Cubic NbCu from first principles

NbCu was built from TiCu (P3m1; itself made from Ti by substitution) by relaxing it anew from the CsCl type structure, then replacing Ti by Nb.

VASP relaxed the cell in PBEsol, with PBE PAW potentials (Cu, Nb_sv), a 500 eV cutoff, Gaussian smearing of 0.1 eV. A copy was also relaxed with the machine-learned potential PET-OMAD-S and LAK (VASP).

Computing times, on virtual CPUs of a shared server
Method | k-points | One run
PBEsol (VASP) | 12×12×12 | 24 s on 1 CPU
LAK (VASP) | 12×12×12 | 98 s on 1 CPU
PET-OMAD-S | n/a | under 1 s on 1 CPU
One run is the wall time to compute the 2-atom cell from scratch, at fixed geometry with those k-points, plus any analysis of its bands, orbitals and charges, which differs between methods.

A machine-learned potential finds that this structure, once disturbed, distorts and gains at least 139 meV per atom. The density of states is a broadened average over interpolated bands, and can be 20% or more from the value at the Fermi level itself. The orbitals' densities at the program's own Fermi level add up to more than the PBEsol density of states. Two such values in three are over 10% too low, and some by half. PBEsol: This metal's shear constants change too much with the k-mesh or smearing to give. The Fermi velocity is from interpolated bands, which at times puts it 10 to 20% too low.

The crystal is cubic, Pm-3m (No. 221), with a = 3.088 Å. Its sites are Nb 1a (0, 0, 0); Cu 1b (1/2, 1/2, 1/2).

Formation energy (eV/atom): PBEsol gives 0.199, PET-OMAD-S gives 0.214, LAK gives 0.189
Volume per atom (Å³): PBEsol gives 14.72, PET-OMAD-S gives 14.76, LAK gives 15.94
Density of states at E_F (states/eV per atom): PBEsol gives 0.64, LAK gives 0.53
Highest phonon at Γ (cm⁻¹): PBEsol gives 162, PET-OMAD-S gives 171
Mean Fermi velocity (10⁵ m/s): PBEsol gives 4.2, LAK gives 3.6

It has no band gap in PBEsol, and the states at the Fermi level are mainly Nb d.

At 0 K, PET-OMAD-S finds it unstable against strain. In PBEsol it is unstable against its elements.